Relaxed structures: HfTiO4

A uniaxial stress strained HfTiO4 along [001]. Positive strain is tensile. The atoms and the rest of the lattice relaxed, so that the only stress is the imposed one.

HfTiO4 (I41md), relaxed in rev-vdW-DF2 (VASP):
{"group": "I4_1md", "cell": {"a": 6.689, "c": 6.181}, "sites": [["Hf", "4a", 0, 0, 0.5002], ["O", "8b", 0, 0.3034, 0.0124], ["O", "8b", 0, 0.3073, 0.4872], ["Ti", "4a", 0, 0, 0.0004]]}

HfTiO4 (I41md), +1.2% uniaxial strain along [001], relaxed in HSE06 (our DFT code):
{"group": "I4_1md", "cell": {"a": 6.641, "c": 6.246}, "sites": [["Hf", "4a", 0, 0, 0.501], ["O", "8b", 0, 0.3041, 0.0131], ["O", "8b", 0, 0.309, 0.4852], ["Ti", "4a", 0, 0, 0.0023]]}

HfTiO4 (I41md), +1.2% uniaxial strain along [001], relaxed in PBEsol (our DFT code):
{"group": "I4_1md", "cell": {"a": 6.642, "c": 6.226}, "sites": [["Hf", "4a", 0, 0, 0.5008], ["O", "8b", 0, 0.3036, 0.013], ["O", "8b", 0, 0.3082, 0.4861], ["Ti", "4a", 0, 0, 0.001]]}

HfTiO4 (I41md), +1.2% uniaxial strain along [001], relaxed in r2SCAN (our DFT code):
{"group": "I4_1md", "cell": {"a": 6.652, "c": 6.251}, "sites": [["Hf", "4a", 0, 0, 0.5008], ["O", "8b", 0, 0.3036, 0.0124], ["O", "8b", 0, 0.3083, 0.4863], ["Ti", "4a", 0, 0, 0.0017]]}

HfTiO4 (I41md), +1.2% uniaxial strain along [001], relaxed in rev-vdW-DF2 (VASP):
{"group": "I4_1md", "cell": {"a": 6.663, "c": 6.255}, "sites": [["Hf", "4a", 0, 0, 0.5004], ["O", "8b", 0, 0.3036, 0.012], ["O", "8b", 0, 0.3079, 0.4874], ["Ti", "4a", 0, 0, 0.0009]]}

HfTiO4 (I41md), +2.4% uniaxial strain along [001], relaxed in HSE06 (our DFT code):
{"group": "I4_1md", "cell": {"a": 6.615, "c": 6.32}, "sites": [["Hf", "4a", 0, 0, 0.5016], ["O", "8b", 0, 0.304, 0.0124], ["O", "8b", 0, 0.3096, 0.4852], ["Ti", "4a", 0, 0, 0.0032]]}

HfTiO4 (I41md), +2.4% uniaxial strain along [001], relaxed in PBEsol (our DFT code):
{"group": "I4_1md", "cell": {"a": 6.616, "c": 6.299}, "sites": [["Hf", "4a", 0, 0, 0.5013], ["O", "8b", 0, 0.3037, 0.0124], ["O", "8b", 0, 0.3088, 0.4861], ["Ti", "4a", 0, 0, 0.0018]]}

HfTiO4 (I41md), +2.4% uniaxial strain along [001], relaxed in r2SCAN (our DFT code):
{"group": "I4_1md", "cell": {"a": 6.626, "c": 6.326}, "sites": [["Hf", "4a", 0, 0, 0.5013], ["O", "8b", 0, 0.3036, 0.0117], ["O", "8b", 0, 0.3088, 0.4863], ["Ti", "4a", 0, 0, 0.0026]]}

HfTiO4 (I41md), +2.4% uniaxial strain along [001], relaxed in rev-vdW-DF2 (VASP):
{"group": "I4_1md", "cell": {"a": 6.638, "c": 6.329}, "sites": [["Hf", "4a", 0, 0, 0.5007], ["O", "8b", 0, 0.3037, 0.0114], ["O", "8b", 0, 0.3084, 0.4875], ["Ti", "4a", 0, 0, 0.0016]]}

HfTiO4 (I41md), +3.6% uniaxial strain along [001], relaxed in HSE06 (our DFT code) (doubtful: two programs disagree under PBEsol):
{"group": "I4_1md", "cell": {"a": 6.589, "c": 6.394}, "sites": [["Hf", "4a", 0, 0, 0.5026], ["O", "8b", 0, 0.3037, 0.0112], ["O", "8b", 0, 0.3101, 0.4851], ["Ti", "4a", 0, 0, 0.0048]]}

HfTiO4 (I41md), +3.6% uniaxial strain along [001], relaxed in PBEsol (our DFT code) (doubtful: two programs disagree under PBEsol):
{"group": "I4_1md", "cell": {"a": 6.59, "c": 6.373}, "sites": [["Hf", "4a", 0, 0, 0.5021], ["O", "8b", 0, 0.3036, 0.0114], ["O", "8b", 0, 0.3094, 0.486], ["Ti", "4a", 0, 0, 0.0031]]}

HfTiO4 (I41md), +3.6% uniaxial strain along [001], relaxed in r2SCAN (our DFT code) (doubtful: two programs disagree under PBEsol):
{"group": "I4_1md", "cell": {"a": 6.601, "c": 6.4}, "sites": [["Hf", "4a", 0, 0, 0.5023], ["O", "8b", 0, 0.3034, 0.0105], ["O", "8b", 0, 0.3094, 0.4862], ["Ti", "4a", 0, 0, 0.0042]]}

HfTiO4 (I41md), +3.6% uniaxial strain along [001], relaxed in rev-vdW-DF2 (VASP):
{"group": "I4_1md", "cell": {"a": 6.612, "c": 6.403}, "sites": [["Hf", "4a", 0, 0, 0.5014], ["O", "8b", 0, 0.3037, 0.0104], ["O", "8b", 0, 0.309, 0.4875], ["Ti", "4a", 0, 0, 0.0028]]}

HfTiO4 (I41md), +3.6% uniaxial strain along [001], other dimensions held, relaxed in HSE06 (our DFT code):
{"group": "I4_1md", "cell": {"a": 6.667, "c": 6.394}, "sites": [["Hf", "4a", 0, 0, 0.503], ["O", "8b", 0, 0.3045, 0.011], ["O", "8b", 0, 0.3101, 0.4848], ["Ti", "4a", 0, 0, 0.0053]]}

HfTiO4 (I41md), +3.6% uniaxial strain along [001], other dimensions held, relaxed in PBEsol (our DFT code):
{"group": "I4_1md", "cell": {"a": 6.669, "c": 6.373}, "sites": [["Hf", "4a", 0, 0, 0.5019], ["O", "8b", 0, 0.3046, 0.0117], ["O", "8b", 0, 0.3093, 0.4859], ["Ti", "4a", 0, 0, 0.003]]}

HfTiO4 (I41md), +3.6% uniaxial strain along [001], other dimensions held, relaxed in r2SCAN (our DFT code):
{"group": "I4_1md", "cell": {"a": 6.678, "c": 6.4}, "sites": [["Hf", "4a", 0, 0, 0.5024], ["O", "8b", 0, 0.3042, 0.0106], ["O", "8b", 0, 0.3093, 0.486], ["Ti", "4a", 0, 0, 0.0044]]}

HfTiO4 (I41md), +3.6% uniaxial strain along [001], other dimensions held, relaxed in rev-vdW-DF2 (VASP):
{"group": "I4_1md", "cell": {"a": 6.689, "c": 6.403}, "sites": [["Hf", "4a", 0, 0, 0.5008], ["O", "8b", 0, 0.3046, 0.0108], ["O", "8b", 0, 0.3088, 0.4876], ["Ti", "4a", 0, 0, 0.0024]]}
